Relaxed structures: Zn6Te5Se

One point defect at a time was put into Zn6Te5Se: Te vacancy (site 1 of 2); Zn vacancy (site 3 of 3). The perfect cell has 36 atoms. Its lattice was held, and the atoms relaxed.

A neutral Te vacancy (site 1 of 2) in Zn6Te5Se (P31m), 36-atom cell, relaxed in r2SCAN (VASP):
35
Lattice="-6.3862 -3.6871 7.0132 -6.3862 3.6871 -7.0132 0 -7.3742 -7.0132" pbc="T T T"
Te -4.29 -4.79 -11.365
Te -8.441 -4.712 -11.369
Te -10.586 -6.169 -7.909
Se -2.18 -6.175 -7.927
Te -6.39 -6.13 -7.853
Se -8.446 -2.418 -7.921
Te -4.318 -2.424 -7.897
Te -6.387 1.16 -7.897
Zn -4.169 -4.926 -7.001
Zn -8.489 -4.719 -6.994
Zn -6.505 -1.298 -6.887
Te -6.412 -8.618 -4.385
Te -4.044 -4.954 -4.356
Te -8.687 -4.914 -4.353
Te -10.728 -1.379 -4.353
Te -2.035 -1.32 -4.352
Te -6.44 -1.26 -4.274
Zn -6.374 -6.096 -3.569
Zn -11.249 -5.823 -3.509
Zn -4.238 -2.475 -3.509
Zn -6.392 1.254 -3.509
Zn -1.473 -5.767 -3.418
Zn -8.574 -2.492 -3.333
Te -6.378 -6.084 -0.896
Se -8.535 -2.469 -0.828
Te -4.246 -2.469 -0.839
Zn -6.49 -8.663 -0.692
Zn -4.074 -4.992 0.019
Zn -8.573 -4.806 0.023
Zn -10.578 -1.334 0.023
Zn -6.496 -1.292 -0.033
Zn -2.093 -1.148 0.012
Zn -4.209 -2.472 3.444
Zn -6.41 -6.831 3.504
Zn -8.555 -2.481 3.591

A neutral Te vacancy (site 1 of 2) in Zn6Te5Se (P31m), 36-atom cell, relaxed in PBEsol (Quantum ESPRESSO):
35
Lattice="-6.3442 -3.6628 6.9607 -6.3442 3.6628 -6.9607 0 -7.3257 -6.9607" pbc="T T T"
Te -8.389 -4.676 -11.282
Te -4.264 -4.722 -11.273
Se -2.178 -6.141 -7.87
Se -8.38 -2.396 -7.868
Te -4.286 -2.404 -7.851
Te -6.34 1.153 -7.851
Te -10.505 -6.13 -7.848
Te -6.351 -6.089 -7.79
Zn -4.143 -4.891 -6.955
Zn -8.43 -4.678 -6.939
Zn -6.45 -1.282 -6.834
Te -6.376 -8.565 -4.341
Te -8.646 -4.881 -4.315
Te -4.015 -4.927 -4.322
Te -10.664 -1.384 -4.315
Te -1.992 -1.332 -4.312
Te -6.387 -1.246 -4.236
Zn -6.341 -6.053 -3.54
Zn -11.221 -5.735 -3.498
Zn -4.198 -2.457 -3.483
Zn -6.341 1.256 -3.483
Zn -1.495 -5.747 -3.394
Zn -8.506 -2.469 -3.301
Te -6.331 -6.033 -0.887
Se -8.477 -2.452 -0.815
Te -4.219 -2.456 -0.829
Zn -6.451 -8.608 -0.712
Zn -4.037 -4.961 0.022
Zn -8.515 -4.774 0.028
Zn -10.506 -1.325 0.028
Zn -6.454 -1.284 -0.024
Zn -2.077 -1.142 0.006
Zn -4.183 -2.465 3.42
Zn -6.348 -6.85 3.463
Zn -8.515 -2.474 3.565

A neutral Zn vacancy (site 3 of 3) in Zn6Te5Se (P31m), 36-atom cell, relaxed in r2SCAN (VASP):
{"group": "R3m", "cell": {"a": 12.772, "c": 21.04}, "sites": [["Se", "3a", 0, 0, 0.0692], ["Se", "3a", 0, 0, 0.3987], ["Se", "3a", 0, 0, 0.7371], ["Te", "9b", 0.1024, 0.2049, 0.2358], ["Te", "9b", 0.1095, 0.2189, 0.5698], ["Te", "9b", 0.1097, 0.2194, 0.9023], ["Te", "18c", 0.0009, 0.332, 0.4026], ["Zn", "3a", 0, 0, 0.6193], ["Zn", "3a", 0, 0, 0.9524], ["Zn", "9b", 0.1007, 0.2015, 0.4431], ["Zn", "9b", 0.1063, 0.2126, 0.7758], ["Zn", "9b", 0.1064, 0.2128, 0.1109], ["Zn", "18c", 0.0022, 0.329, 0.2765]]}

A neutral Zn vacancy (site 3 of 3) in Zn6Te5Se (P31m), 36-atom cell, relaxed in PBEsol (Quantum ESPRESSO):
{"group": "R3m", "cell": {"a": 12.688, "c": 20.882}, "sites": [["Se", "3a", 0, 0, 0.0692], ["Se", "3a", 0, 0, 0.396], ["Se", "3a", 0, 0, 0.737], ["Te", "9b", 0.0994, 0.1988, 0.2368], ["Te", "9b", 0.1096, 0.2191, 0.5696], ["Te", "9b", 0.1098, 0.2197, 0.9021], ["Te", "18c", 0.0007, 0.3316, 0.4028], ["Zn", "3a", 0, 0, 0.6193], ["Zn", "3a", 0, 0, 0.9525], ["Zn", "9b", 0.1002, 0.2004, 0.443], ["Zn", "9b", 0.1061, 0.2122, 0.1114], ["Zn", "9b", 0.1062, 0.2125, 0.7754], ["Zn", "18c", 0.0027, 0.3283, 0.2765]]}
